Relaxed structures: NbO2

Films of NbO2 with (100) faces were cut to different thicknesses. Each has the bulk's composition, and bare surfaces. The in-plane lattice was held at the bulk's, and all atoms relaxed.

The (100) surface of NbO2 (C2/m), 6.1 Å film, relaxed in r2SCAN (VASP):
12
Lattice="3.8665 0 0 0 6.8372 0 0 0 18.7667" pbc="T T F"
O 0 0.167 6.468
Nb 1.933 6.791 6.995
O 1.933 5.139 7.676
O 0 3.055 7.934
Nb 1.933 3.22 8.315
O 1.933 1.088 8.52
O 1.933 3.729 10.246
Nb 1.933 1.597 10.452
O 0 1.763 10.833
O 1.933 6.516 11.091
Nb 1.933 4.864 11.772
O 0 4.651 12.299

The (100) surface of NbO2 (C2/m), 6.1 Å film, relaxed in PBEsol (VASP):
12
Lattice="3.865 0 0 0 6.7476 0 0 0 18.7667" pbc="T T F"
O 0 0.227 6.456
Nb 1.933 0.013 6.971
O 1.933 5.089 7.625
O 0 3.049 7.95
Nb 1.933 3.202 8.299
O 1.933 1.078 8.545
O 1.933 3.677 10.222
Nb 1.933 1.552 10.468
O 0 1.706 10.817
O 1.933 6.413 11.142
Nb 1.933 4.742 11.796
O 0 4.527 12.311

The (100) surface of NbO2 (C2/m), 12.2 Å film, relaxed in r2SCAN (VASP):
24
Lattice="3.8665 0 0 0 6.8372 0 0 0 24.8886" pbc="T T F"
O 0 0.168 6.49
Nb 1.933 6.794 7.046
O 1.933 5.135 7.681
O 0 3.026 7.9
Nb 1.933 3.192 8.305
O 1.933 1.053 8.593
O 1.933 3.86 10.181
Nb 1.933 1.758 10.488
O 0 1.929 10.988
O 1.933 6.6 11.095
Nb 1.933 4.952 11.791
O 0 4.611 12.265
O 1.933 2.615 12.624
Nb 0 2.275 13.097
O 0 0.626 13.794
O 1.933 5.298 13.901
Nb 0 5.468 14.4
O 0 3.367 14.707
O 0 6.174 16.296
Nb 0 4.034 16.584
O 1.933 4.2 16.989
O 0 2.092 17.208
Nb 0 0.432 17.842
O 1.933 0.221 18.398

The (100) surface of NbO2 (C2/m), 12.2 Å film, relaxed in PBEsol (VASP):
24
Lattice="3.865 0 0 0 6.7476 0 0 0 24.8886" pbc="T T F"
O 0 0.245 6.526
Nb 1.933 0.028 7.056
O 1.933 5.084 7.634
O 0 3.022 7.945
Nb 1.933 3.184 8.3
O 1.933 1.047 8.652
O 1.933 3.843 10.16
Nb 1.933 1.744 10.528
O 0 1.923 10.955
O 1.933 6.537 11.149
Nb 1.933 4.867 11.813
O 0 4.534 12.262
O 1.933 2.597 12.626
Nb 0 2.265 13.075
O 0 0.594 13.739
O 1.933 5.209 13.933
Nb 0 5.388 14.36
O 0 3.289 14.729
O 0 6.085 16.237
Nb 0 3.948 16.589
O 1.933 4.11 16.943
O 0 2.047 17.255
Nb 0 0.356 17.833
O 1.933 0.139 18.362

The (100) surface of NbO2 (C2/m), 18.4 Å film, relaxed in r2SCAN (VASP):
36
Lattice="3.8665 0 0 0 6.8372 0 0 0 31.0104" pbc="T T F"
O 0 0.166 6.474
Nb 1.933 6.793 7.028
O 1.933 5.129 7.654
O 0 3.017 7.882
Nb 1.933 3.187 8.284
O 1.933 1.048 8.576
O 1.933 3.846 10.163
Nb 1.933 1.754 10.476
O 0 1.913 10.977
O 1.933 6.592 11.064
Nb 1.933 4.952 11.771
O 0 4.589 12.231
O 1.933 2.603 12.595
Nb 0 2.292 13.123
O 0 0.639 13.791
O 1.933 5.324 13.807
Nb 0 5.463 14.419
O 0 3.364 14.716
O 0 6.271 16.295
Nb 0 4.172 16.592
O 0 2.159 17.22
O 1.933 4.311 17.204
Nb 0 0.506 17.887
O 1.933 0.195 18.416
O 0 5.046 18.779
Nb 1.933 4.683 19.239
O 1.933 3.043 19.946
O 0 0.885 20.034
Nb 1.933 1.044 20.535
O 1.933 5.789 20.847
O 1.933 1.75 22.434
Nb 1.933 6.448 22.727
O 0 6.619 23.128
O 1.933 4.506 23.356
Nb 1.933 2.843 23.982
O 0 2.632 24.537

The (100) surface of NbO2 (C2/m), 18.4 Å film, relaxed in PBEsol (VASP):
36
Lattice="3.865 0 0 0 6.7476 0 0 0 31.0104" pbc="T T F"
O 0 0.251 6.515
Nb 1.933 0.037 7.044
O 1.933 5.093 7.625
O 0 3.025 7.926
Nb 1.933 3.189 8.279
O 1.933 1.051 8.642
O 1.933 3.841 10.144
Nb 1.933 1.754 10.517
O 0 1.922 10.964
O 1.933 6.544 11.123
Nb 1.933 4.88 11.792
O 0 4.541 12.245
O 1.933 2.595 12.596
Nb 0 2.298 13.123
O 0 0.625 13.76
O 1.933 5.242 13.833
Nb 0 5.401 14.4
O 0 3.31 14.754
O 0 6.199 16.256
Nb 0 4.107 16.61
O 1.933 4.267 17.177
O 0 2.137 17.25
Nb 0 0.463 17.887
O 1.933 0.166 18.414
O 0 4.968 18.765
Nb 1.933 4.629 19.218
O 1.933 2.965 19.887
O 0 0.839 20.046
Nb 1.933 1.008 20.494
O 1.933 5.668 20.867
O 1.933 1.71 22.369
Nb 1.933 6.32 22.731
O 0 6.484 23.084
O 1.933 4.416 23.386
Nb 1.933 2.724 23.966
O 0 2.51 24.496
